Relaxed structures: In2Ga2P3As

In In2Ga2P3As, one As atom in 4 was replaced by S, Sb or Te. All runs used one cell of 32 atoms, in which the atoms and the lattice relaxed.

S substituting for As in In2Ga2P3As (Cmm2), 1 in 4, relaxed in r2SCAN:
{"group": "Fmm2", "cell": {"a": 16.079, "b": 16.303, "c": 11.519}, "sites": [["As", "4a", 0, 0, 0.8635], ["As", "8b", 0.25, 0.25, 0.3637], ["Ga", "8c", 0, 0.1275, 0.7489], ["Ga", "8c", 0, 0.1293, 0.2481], ["Ga", "16e", 0.2498, 0.1227, 0.7481], ["In", "8d", 0.1272, 0, 0.5036], ["In", "8d", 0.1273, 0, 0.0019], ["In", "16e", 0.1233, 0.2492, 0.0032], ["P", "8c", 0, 0.2499, 0.8651], ["P", "8d", 0.2485, 0, 0.3631], ["P", "16e", 0.1242, 0.1252, 0.634], ["P", "16e", 0.1248, 0.124, 0.1358], ["S", "4a", 0, 0, 0.3634]]}

S substituting for As in In2Ga2P3As (Cmm2), 1 in 4, relaxed in PBE:
{"group": "Fmm2", "cell": {"a": 16.273, "b": 16.462, "c": 11.636}, "sites": [["As", "4a", 0, 0, 0.8637], ["As", "8b", 0.25, 0.25, 0.364], ["Ga", "8c", 0, 0.1277, 0.7487], ["Ga", "8c", 0, 0.129, 0.2478], ["Ga", "16e", 0.2498, 0.1226, 0.748], ["In", "8d", 0.1273, 0, 0.0018], ["In", "8d", 0.1273, 0, 0.5035], ["In", "16e", 0.1233, 0.2492, 0.0032], ["P", "8c", 0, 0.25, 0.3656], ["P", "8d", 0.2486, 0, 0.3634], ["P", "16e", 0.1241, 0.1253, 0.6339], ["P", "16e", 0.125, 0.1239, 0.1356], ["S", "4a", 0, 0, 0.364]]}

Sb substituting for As in In2Ga2P3As (Cmm2), 1 in 4, relaxed in r2SCAN:
{"group": "Fmm2", "cell": {"a": 16.2, "b": 16.272, "c": 11.595}, "sites": [["As", "4a", 0, 0, 0.8644], ["As", "8b", 0.25, 0.25, 0.3642], ["Ga", "8c", 0, 0.1261, 0.7484], ["Ga", "8c", 0, 0.1337, 0.2425], ["Ga", "16e", 0.2497, 0.1233, 0.2491], ["In", "8d", 0.1258, 0, 0.0025], ["In", "8d", 0.1331, 0, 0.5088], ["In", "16e", 0.1237, 0.2492, 0.5009], ["P", "8c", 0, 0.2478, 0.864], ["P", "8d", 0.2482, 0, 0.8643], ["P", "16e", 0.1258, 0.1262, 0.1333], ["P", "16e", 0.1259, 0.126, 0.637], ["Sb", "4a", 0, 0, 0.3651]]}

Sb substituting for As in In2Ga2P3As (Cmm2), 1 in 4, relaxed in PBE:
{"group": "Fmm2", "cell": {"a": 16.373, "b": 16.446, "c": 11.703}, "sites": [["As", "4a", 0, 0, 0.8645], ["As", "8b", 0.25, 0.25, 0.3643], ["Ga", "8c", 0, 0.1263, 0.7484], ["Ga", "8c", 0, 0.1338, 0.2425], ["Ga", "16e", 0.2497, 0.1231, 0.2489], ["In", "8d", 0.1258, 0, 0.0026], ["In", "8d", 0.1329, 0, 0.5087], ["In", "16e", 0.1237, 0.2493, 0.5011], ["P", "8c", 0, 0.2479, 0.8644], ["P", "8d", 0.2483, 0, 0.8647], ["P", "16e", 0.1257, 0.1262, 0.1331], ["P", "16e", 0.1258, 0.1259, 0.6367], ["Sb", "4a", 0, 0, 0.365]]}

Te substituting for As in In2Ga2P3As (Cmm2), 1 in 4, relaxed in r2SCAN:
{"group": "Fmm2", "cell": {"a": 16.317, "b": 16.318, "c": 11.583}, "sites": [["As", "4a", 0, 0, 0.1359], ["As", "8b", 0.25, 0.25, 0.1356], ["Ga", "8d", 0.1262, 0, 0.252], ["Ga", "8d", 0.1391, 0, 0.7631], ["Ga", "16e", 0.1234, 0.2498, 0.7514], ["In", "8c", 0, 0.1257, 0.9983], ["In", "8c", 0, 0.1379, 0.4866], ["In", "16e", 0.2497, 0.1239, 0.499], ["P", "8c", 0, 0.2487, 0.1363], ["P", "8d", 0.2473, 0, 0.1346], ["P", "16e", 0.1256, 0.1261, 0.8661], ["P", "16e", 0.1267, 0.1253, 0.3626], ["Te", "4a", 0, 0, 0.6346]]}

Te substituting for As in In2Ga2P3As (Cmm2), 1 in 4, relaxed in PBE:
{"group": "Fmm2", "cell": {"a": 16.481, "b": 16.499, "c": 11.705}, "sites": [["As", "4a", 0, 0, 0.8642], ["As", "8b", 0.25, 0.25, 0.3644], ["Ga", "8c", 0, 0.1264, 0.7479], ["Ga", "8c", 0, 0.1392, 0.2371], ["Ga", "16e", 0.2498, 0.1231, 0.2486], ["In", "8d", 0.1258, 0, 0.0019], ["In", "8d", 0.1376, 0, 0.5133], ["In", "16e", 0.1239, 0.2498, 0.5012], ["P", "8c", 0, 0.2473, 0.8658], ["P", "8d", 0.2487, 0, 0.8641], ["P", "16e", 0.1254, 0.1266, 0.637], ["P", "16e", 0.126, 0.1256, 0.1336], ["Te", "4a", 0, 0, 0.3652]]}
